Crystal record: Nb3Ru6AlAg2 (Immm)

This crystal was derived from NbRu2Al (Fm-3m) by replacing 66.7% of the Al by Ti in an ordered pattern, then replacing Ti by Ag.

How was it computed?
r2SCAN: meta-GGA DFT (our DFT code), gave the structure
HSE06: hybrid DFT (our DFT code), relaxed for itself
PBEsol: plane-wave DFT (our DFT code), relaxed for itself
MACE-MPA-0: machine-learned potential, relaxed for itself

Computing times, on virtual CPUs of a shared Intel Xeon server
Method | k-points | One run
r2SCAN (our DFT code) | 8×8×8 | 2.4 min on 2 CPUs
r2SCAN (VASP) | 8×8×8 | not given
PBEsol (our DFT code) | 8×8×8 | 3.1 min on 1 CPU
r2SCAN+rVV10 (our DFT code) | 8×8×8 | 1.8 min on 2 CPUs
TM (VASP) | 8×8×8 | not given
HSE03 (our DFT code) | 8×8×8 | 2.4 min on 16 CPUs
HSE06 (our DFT code) | 8×8×8 | 1.9 min on 16 CPUs
MACE-MPA-0 | n/a | under 1 s on 1 CPU
One run is the wall time to compute the 12-atom cell from scratch, at fixed geometry with those k-points, plus any analysis of its bands, orbitals and charges, which differs between methods.

HSE06 tends to make a metal's bands too wide and its moments too large, so a GGA is often nearer to measurement. The density of states is a broadened average over interpolated bands, and can be 20% or more from the value at the Fermi level itself. A review of the runs doubts the density of states, as the average over energy may be far from the value at the Fermi level itself, and can even change the other way.

Where are the atoms?
data_Nb3Ru6AlAg2
_symmetry_space_group_name_H-M 'Immm'
_symmetry_Int_Tables_number 71
_cell_length_a 4.384
_cell_length_b 6.256
_cell_length_c 13.194
_cell_angle_alpha 90
_cell_angle_beta 90
_cell_angle_gamma 90
loop_
_atom_site_label
_atom_site_fract_x
_atom_site_fract_y
_atom_site_fract_z
Ag1 0.5 0 0.1658
Al1 0 0.5 0
Nb1 0 0 0
Nb2 0 0 0.328
Ru1 0 0.2628 0.1588
Ru2 0 0.2331 0.5

What is known of its stability?
At 0 K, MACE-MPA-0 finds no imaginary vibration in a supercell of 48 atoms.

What does the calculation predict?
Property | r2SCAN | HSE06 | PBEsol | MACE-MPA-0
Formation energy (eV/atom) | −0.146 | −0.216 | −0.096 | −0.099
Volume per atom (Å³) | 15.08 | 14.91 | 14.81 | 15.50
Bulk modulus (GPa) | n/a | n/a | 240 | 220
Density of states within 0.4 eV of E_F (states/eV per atom) | 0.83 | 0.67 | 0.85 | n/a
Shear modulus (GPa) | n/a | n/a | 72 | 80
Debye temperature from elasticity (K) | n/a | n/a | 357 | 377

It has no band gap in r2SCAN, and the states at the Fermi level are mainly Ru d. It has none in HSE03 or HSE06 either.